Relaxed structures: ZnTe

Biaxial strain was applied to ZnTe in the (0001) plane. Positive strain is tensile. The atoms and the rest of the lattice relaxed, so that the only stress is the imposed one.

ZnTe (P63mc), -1.2% biaxial strain in the (0001) plane, relaxed in PBEsol (VASP):
{"group": "P6_3mc", "cell": {"a": 4.229, "c": 7.094}, "sites": [["Te", "2b", "1/3", "2/3", 0.3726], ["Zn", "2b", "1/3", "2/3", 0.0024]]}

ZnTe (P63mc), -1.2% biaxial strain in the (0001) plane, relaxed in AM05 (Quantum ESPRESSO) (doubtful):
{"group": "P6_3mc", "cell": {"a": 4.248, "c": 7.117}, "sites": [["Te", "2b", "1/3", "2/3", 0.3728], ["Zn", "2b", "1/3", "2/3", 0.0022]]}

ZnTe (P63mc), -2.4% biaxial strain in the (0001) plane, relaxed in PBEsol (VASP):
{"group": "P6_3mc", "cell": {"a": 4.178, "c": 7.142}, "sites": [["Te", "2b", "1/3", "2/3", 0.3709], ["Zn", "2b", "1/3", "2/3", 0.0041]]}

ZnTe (P63mc), -2.4% biaxial strain in the (0001) plane, relaxed in AM05 (Quantum ESPRESSO) (doubtful):
{"group": "P6_3mc", "cell": {"a": 4.196, "c": 7.163}, "sites": [["Te", "2b", "1/3", "2/3", 0.3712], ["Zn", "2b", "1/3", "2/3", 0.0038]]}

ZnTe (P63mc), -3.6% biaxial strain in the (0001) plane, relaxed in PBEsol (VASP):
{"group": "P6_3mc", "cell": {"a": 4.126, "c": 7.194}, "sites": [["Te", "2b", "1/3", "2/3", 0.3691], ["Zn", "2b", "1/3", "2/3", 0.0059]]}

ZnTe (P63mc), -3.6% biaxial strain in the (0001) plane, relaxed in AM05 (Quantum ESPRESSO) (doubtful):
{"group": "P6_3mc", "cell": {"a": 4.144, "c": 7.212}, "sites": [["Te", "2b", "1/3", "2/3", 0.3694], ["Zn", "2b", "1/3", "2/3", 0.0056]]}

ZnTe (P63mc), -3.6% biaxial strain in the (0001) plane, other dimensions held, relaxed in PBEsol (VASP):
{"group": "P6_3mc", "cell": {"a": 4.126, "c": 7.046}, "sites": [["Te", "2b", "1/3", "2/3", 0.3706], ["Zn", "2b", "1/3", "2/3", 0.0044]]}

ZnTe (P63mc), -3.6% biaxial strain in the (0001) plane, other dimensions held, relaxed in AM05 (Quantum ESPRESSO) (doubtful):
{"group": "P6_3mc", "cell": {"a": 4.144, "c": 7.072}, "sites": [["Te", "2b", "1/3", "2/3", 0.3708], ["Zn", "2b", "1/3", "2/3", 0.0042]]}
